Relaxed structures: HfAu4

In HfAu4, a fraction x of the Au atoms was replaced by Ag. Every composition used one cell of 10 atoms with 8 of these sites, and the atoms and the lattice relaxed.

HfAu4 (Fmmm), relaxed in r2SCAN (our DFT code):
{"group": "Fmmm", "cell": {"a": 5.026, "b": 5.028, "c": 14.375}, "sites": [["Au", "8i", 0, 0, 0.1985], ["Au", "8i", 0, 0, 0.4005], ["Hf", "4a", 0, 0, 0]]}

HfAu4 (started in Fmmm), relaxed in PBEsol (VASP) (doubtful: it relaxed to a cell whose proportions differ from the given one's by over 8%):
{"group": "I4/mmm", "cell": {"a": 3.517, "c": 14.259}, "sites": [["Au", "4e", 0, 0, 0.1988], ["Au", "4e", 0, 0, 0.4004], ["Hf", "2a", 0, 0, 0]]}

HfAu4 (started in Fmmm), relaxed in LDA (our DFT code):
{"group": "I4/mmm", "cell": {"a": 3.494, "c": 14.14}, "sites": [["Au", "4e", 0, 0, 0.199], ["Au", "4e", 0, 0, 0.4001], ["Hf", "2a", 0, 0, 0]]}

HfAu4 (started in Fmmm), relaxed in SOGGA (VASP):
{"group": "I4/mmm", "cell": {"a": 3.499, "c": 14.227}, "sites": [["Au", "4e", 0, 0, 0.1989], ["Au", "4e", 0, 0, 0.4002], ["Hf", "2a", 0, 0, 0]]}

HfAu4 (Fmmm), relaxed in HSE06 (our DFT code):
{"group": "Fmmm", "cell": {"a": 5.023, "b": 5.025, "c": 14.411}, "sites": [["Au", "8i", 0, 0, 0.1984], ["Au", "8i", 0, 0, 0.4004], ["Hf", "4a", 0, 0, 0]]}

HfAgAu3 (Amm2), relaxed in PBEsol (VASP) (doubtful: it relaxed to a cell whose proportions differ from the given one's by over 8%):
{"group": "Amm2", "cell": {"a": 4.962, "b": 4.957, "c": 14.32}, "sites": [["Ag", "2a", 0, 0, 0.3947], ["Ag", "2b", 0.5, 0, 0.7024], ["Au", "2a", 0, 0, 0.198], ["Au", "2a", 0, 0, 0.5957], ["Au", "2a", 0, 0, 0.8015], ["Au", "2b", 0.5, 0, 0.1016], ["Au", "2b", 0.5, 0, 0.3024], ["Au", "2b", 0.5, 0, 0.9023], ["Hf", "2a", 0, 0, 0.0019], ["Hf", "2b", 0.5, 0, 0.4995]]}

HfAgAu3 (Amm2), relaxed in LDA (our DFT code):
{"group": "Amm2", "cell": {"a": 4.925, "b": 4.921, "c": 14.187}, "sites": [["Ag", "2a", 0, 0, 0.3947], ["Ag", "2b", 0.5, 0, 0.7024], ["Au", "2a", 0, 0, 0.1984], ["Au", "2a", 0, 0, 0.5963], ["Au", "2a", 0, 0, 0.8011], ["Au", "2b", 0.5, 0, 0.1019], ["Au", "2b", 0.5, 0, 0.3021], ["Au", "2b", 0.5, 0, 0.9018], ["Hf", "2a", 0, 0, 0.0016], ["Hf", "2b", 0.5, 0, 0.4997]]}

HfAgAu3 (Amm2), relaxed in SOGGA (VASP):
{"group": "Amm2", "cell": {"a": 4.935, "b": 4.931, "c": 14.288}, "sites": [["Ag", "2a", 0, 0, 0.6052], ["Ag", "2b", 0.5, 0, 0.2977], ["Au", "2a", 0, 0, 0.1987], ["Au", "2a", 0, 0, 0.4036], ["Au", "2a", 0, 0, 0.8018], ["Au", "2b", 0.5, 0, 0.0981], ["Au", "2b", 0.5, 0, 0.6979], ["Au", "2b", 0.5, 0, 0.8983], ["Hf", "2a", 0, 0, 0.9983], ["Hf", "2b", 0.5, 0, 0.5004]]}

HfAgAu3 (Amm2), relaxed in HSE06 (our DFT code):
{"group": "Amm2", "cell": {"a": 5.017, "b": 5.011, "c": 14.514}, "sites": [["Ag", "2a", 0, 0, 0.3939], ["Ag", "2b", 0.5, 0, 0.7028], ["Au", "2a", 0, 0, 0.197], ["Au", "2a", 0, 0, 0.5949], ["Au", "2a", 0, 0, 0.8021], ["Au", "2b", 0.5, 0, 0.1014], ["Au", "2b", 0.5, 0, 0.3029], ["Au", "2b", 0.5, 0, 0.903], ["Hf", "2a", 0, 0, 0.0022], ["Hf", "2b", 0.5, 0, 0.4996]]}

Hf2Ag5Au3 (Amm2), relaxed in PBEsol (VASP) (doubtful: it relaxed to a cell whose proportions differ from the given one's by over 8%):
{"group": "Amm2", "cell": {"a": 4.946, "b": 4.944, "c": 14.384}, "sites": [["Ag", "2a", 0, 0, 0.3963], ["Ag", "2a", 0, 0, 0.601], ["Ag", "2a", 0, 0, 0.7985], ["Ag", "2b", 0.5, 0, 0.105], ["Ag", "2b", 0.5, 0, 0.2999], ["Au", "2a", 0, 0, 0.1965], ["Au", "2b", 0.5, 0, 0.6985], ["Au", "2b", 0.5, 0, 0.9039], ["Hf", "2a", 0, 0, 0.9996], ["Hf", "2b", 0.5, 0, 0.5009]]}

Hf2Ag5Au3 (Amm2), relaxed in LDA (our DFT code):
{"group": "Amm2", "cell": {"a": 4.901, "b": 4.899, "c": 14.241}, "sites": [["Ag", "2a", 0, 0, 0.3961], ["Ag", "2a", 0, 0, 0.6014], ["Ag", "2a", 0, 0, 0.7984], ["Ag", "2b", 0.5, 0, 0.1051], ["Ag", "2b", 0.5, 0, 0.2997], ["Au", "2a", 0, 0, 0.1971], ["Au", "2b", 0.5, 0, 0.6989], ["Au", "2b", 0.5, 0, 0.903], ["Hf", "2a", 0, 0, 0.9996], ["Hf", "2b", 0.5, 0, 0.5008]]}

Hf2Ag5Au3 (Amm2), relaxed in SOGGA (VASP):
{"group": "Amm2", "cell": {"a": 4.916, "b": 4.914, "c": 14.372}, "sites": [["Ag", "2a", 0, 0, 0.3961], ["Ag", "2a", 0, 0, 0.6015], ["Ag", "2a", 0, 0, 0.7985], ["Ag", "2b", 0.5, 0, 0.105], ["Ag", "2b", 0.5, 0, 0.2997], ["Au", "2a", 0, 0, 0.1968], ["Au", "2b", 0.5, 0, 0.6987], ["Au", "2b", 0.5, 0, 0.9032], ["Hf", "2a", 0, 0, 0.9996], ["Hf", "2b", 0.5, 0, 0.5008]]}

Hf2Ag5Au3 (Amm2), relaxed in HSE06 (our DFT code):
{"group": "Amm2", "cell": {"a": 5.013, "b": 5.012, "c": 14.622}, "sites": [["Ag", "2a", 0, 0, 0.2017], ["Ag", "2a", 0, 0, 0.3993], ["Ag", "2a", 0, 0, 0.6037], ["Ag", "2b", 0.5, 0, 0.6999], ["Ag", "2b", 0.5, 0, 0.8946], ["Au", "2a", 0, 0, 0.805], ["Au", "2b", 0.5, 0, 0.094], ["Au", "2b", 0.5, 0, 0.3022], ["Hf", "2a", 0, 0, 0.0009], ["Hf", "2b", 0.5, 0, 0.4989]]}

Hf2Ag7Au (Amm2), relaxed in PBEsol (VASP) (doubtful: it relaxed to a cell whose proportions differ from the given one's by over 8%):
{"group": "Amm2", "cell": {"a": 4.913, "b": 4.911, "c": 14.556}, "sites": [["Ag", "2a", 0, 0, 0.2005], ["Ag", "2a", 0, 0, 0.3978], ["Ag", "2a", 0, 0, 0.6029], ["Ag", "2a", 0, 0, 0.7993], ["Ag", "2b", 0.5, 0, 0.1029], ["Ag", "2b", 0.5, 0, 0.3001], ["Ag", "2b", 0.5, 0, 0.897], ["Au", "2b", 0.5, 0, 0.6979], ["Hf", "2a", 0, 0, 0.9986], ["Hf", "2b", 0.5, 0, 0.5031]]}

Hf2Ag7Au (Amm2), relaxed in LDA (our DFT code):
{"group": "Amm2", "cell": {"a": 4.864, "b": 4.864, "c": 14.397}, "sites": [["Ag", "2a", 0, 0, 0.2007], ["Ag", "2a", 0, 0, 0.3972], ["Ag", "2a", 0, 0, 0.6033], ["Ag", "2a", 0, 0, 0.7992], ["Ag", "2b", 0.5, 0, 0.1033], ["Ag", "2b", 0.5, 0, 0.2999], ["Ag", "2b", 0.5, 0, 0.8966], ["Au", "2b", 0.5, 0, 0.6984], ["Hf", "2a", 0, 0, 0.9988], ["Hf", "2b", 0.5, 0, 0.5026]]}

Hf2Ag7Au (Amm2), relaxed in SOGGA (VASP):
{"group": "Amm2", "cell": {"a": 4.885, "b": 4.885, "c": 14.537}, "sites": [["Ag", "2a", 0, 0, 0.2008], ["Ag", "2a", 0, 0, 0.3968], ["Ag", "2a", 0, 0, 0.6025], ["Ag", "2a", 0, 0, 0.7994], ["Ag", "2b", 0.5, 0, 0.1033], ["Ag", "2b", 0.5, 0, 0.7001], ["Ag", "2b", 0.5, 0, 0.8968], ["Au", "2b", 0.5, 0, 0.3019], ["Hf", "2a", 0, 0, 0.0013], ["Hf", "2b", 0.5, 0, 0.4971]]}

Hf2Ag7Au (Amm2), relaxed in HSE06 (our DFT code):
{"group": "Amm2", "cell": {"a": 4.994, "b": 4.994, "c": 14.805}, "sites": [["Ag", "2a", 0, 0, 0.2009], ["Ag", "2a", 0, 0, 0.3974], ["Ag", "2a", 0, 0, 0.6014], ["Ag", "2a", 0, 0, 0.7999], ["Ag", "2b", 0.5, 0, 0.1027], ["Ag", "2b", 0.5, 0, 0.6995], ["Ag", "2b", 0.5, 0, 0.8974], ["Au", "2b", 0.5, 0, 0.3031], ["Hf", "2a", 0, 0, 0.0019], ["Hf", "2b", 0.5, 0, 0.4959]]}

HfAg4 (I4/mmm), relaxed in r2SCAN (our DFT code):
{"group": "I4/mmm", "cell": {"a": 3.483, "c": 14.941}, "sites": [["Ag", "4e", 0, 0, 0.2005], ["Ag", "4e", 0, 0, 0.3965], ["Hf", "2a", 0, 0, 0]]}

HfAg4 (started in I4/mmm), relaxed in PBEsol (VASP) (doubtful: it relaxed to a cell whose proportions differ from the given one's by over 8%):
{"group": "Fmmm", "cell": {"a": 4.885, "b": 4.886, "c": 14.687}, "sites": [["Ag", "8i", 0, 0, 0.2005], ["Ag", "8i", 0, 0, 0.3969], ["Hf", "4a", 0, 0, 0]]}

HfAg4 (I4/mmm), relaxed in LDA (our DFT code):
{"group": "I4/mmm", "cell": {"a": 3.419, "c": 14.519}, "sites": [["Ag", "4e", 0, 0, 0.2008], ["Ag", "4e", 0, 0, 0.3963], ["Hf", "2a", 0, 0, 0]]}

HfAg4 (started in I4/mmm), relaxed in SOGGA (VASP):
{"group": "Fmmm", "cell": {"a": 4.86, "b": 4.861, "c": 14.666}, "sites": [["Ag", "8i", 0, 0, 0.2006], ["Ag", "8i", 0, 0, 0.3966], ["Hf", "4a", 0, 0, 0]]}

HfAg4 (I4/mmm), relaxed in HSE06 (our DFT code):
{"group": "I4/mmm", "cell": {"a": 3.516, "c": 14.955}, "sites": [["Ag", "4e", 0, 0, 0.2001], ["Ag", "4e", 0, 0, 0.3975], ["Hf", "2a", 0, 0, 0]]}
